Computed properties of K2TlPO4 (Imm2)

The starting structure is a calculated one, made by putting other elements into a structure from the Materials Project or the Crystallography Open Database and relaxing it with the learned potential PET-OMat.

We optimised the atoms and lattice with plane-wave HSE06 in VASP, keeping the symmetry. We then ran r2SCAN+D3(BJ) (VASP) on the result. For comparison we relaxed it with r2SCAN (VASP) and the machine-learned potential MACE-MPA-0.

Computing times, on virtual CPUs of a shared Intel Xeon server
Method | k-points | One run
HSE06 (VASP) | 3×3×3 | 9.1 min on 2 CPUs
r2SCAN (VASP) | 6×6×6 | 4.7 min on 1 CPU
r2SCAN+D3(BJ) (VASP) | 6×6×6 | 6.7 min on 1 CPU
HLE17 (VASP) | 6×6×6 | 15 min on 1 CPU
DD-RSH-CAM (VASP) | 3×3×3 | 2.6 min on 6 CPUs
HSE06+BSE (VASP) | 5×5×5 | 11 min on 16 CPUs
MACE-MPA-0 | n/a | under 1 s on 1 CPU
One run is the wall time to compute the 8-atom cell from scratch, at fixed geometry with those k-points, plus any analysis of its bands, orbitals and charges, which differs between methods. One run of DD-RSH-CAM (VASP) leaves out the run for its permittivity. Semilocal runs correct the energies, forces and stresses of HSE06 (VASP) for a coarse k-mesh, and a single run's time leaves them out. The time of a method with +BSE in its name includes its semilocal bands and screening, but not the run whose gap it borrows.

Spin-orbit coupling is left out of the properties listed below, though the crystal holds Tl. The formation energy's elemental references include orthorhombic P. The HSE06 k-mesh is coarse, which can put its gap about 0.05 eV off.

Property | Method and value
Band gap (eV) | HSE06 gives 5.06, r2SCAN gives 4.23, r2SCAN+D3(BJ) gives 4.21
Formation energy (eV/atom) | HSE06 gives −2.058, r2SCAN gives −2.177, MACE-MPA-0 gives −2.092
Volume per atom (Å³) | HSE06 gives 17.72, r2SCAN gives 17.18, MACE-MPA-0 gives 18.21
Bulk modulus (GPa) | MACE-MPA-0 gives 32
Harmonic-mean hole mass (m_e) | HSE06 gives 1.18

The hybrid DD-RSH-CAM in the program VASP disagrees on the band gap, giving 6.74 eV. Excitons were added by the Bethe-Salpeter equation (HSE06+BSE, in VASP), on PBEsol bands moved rigidly to the gap of HSE06. In tests, such excitons' binding energies lay up to 35% above those of published calculations. The ions are held still. In a polar crystal their screening weakens the real binding, at times severalfold if it is well under 1 eV. The equation's k-mesh and limited bands can put its refractive index 5% off, or 10% near the absorption edge. HSE06's gap is often 1 to 3 eV too narrow in a wide-gap crystal, and about 1 eV in a thin film, which puts the excitons too low by as much, and an index up to 15% too high. In HSE06+BSE, the lowest direct exciton's binding energy is 0.95 eV, the lowest bright exciton's energy is 4.11 eV and the mean refractive index at 589 nm is 1.94. The binding energy counts from the smallest direct gap, and that exciton is bright.

At 0 K, MACE-MPA-0 finds a vibration that is very soft or unstable.

The crystal is orthorhombic (Imm2). Its primitive cell in fractional coordinates:
a, b, c = 5.839, 5.839, 5.839 Å; α, β, γ = 121.39°, 91.05°, 117.45°
O 0.7951 0.0754 0.2803
O 0.7951 0.5148 0.7197
O 0.9315 0.587 0.3444
O 0.2426 0.587 0.6556
P 0.9454 0.4454 0.5
K 0.2404 0.0015 0.2389
K 0.7625 0.0015 0.7611
Tl 0.4988 0.4988 0

K has 7 O at 2.66 to 3.05 Å; Tl has 4 O at 2.41 to 2.87 Å; P has 4 O at 1.54 to 1.55 Å.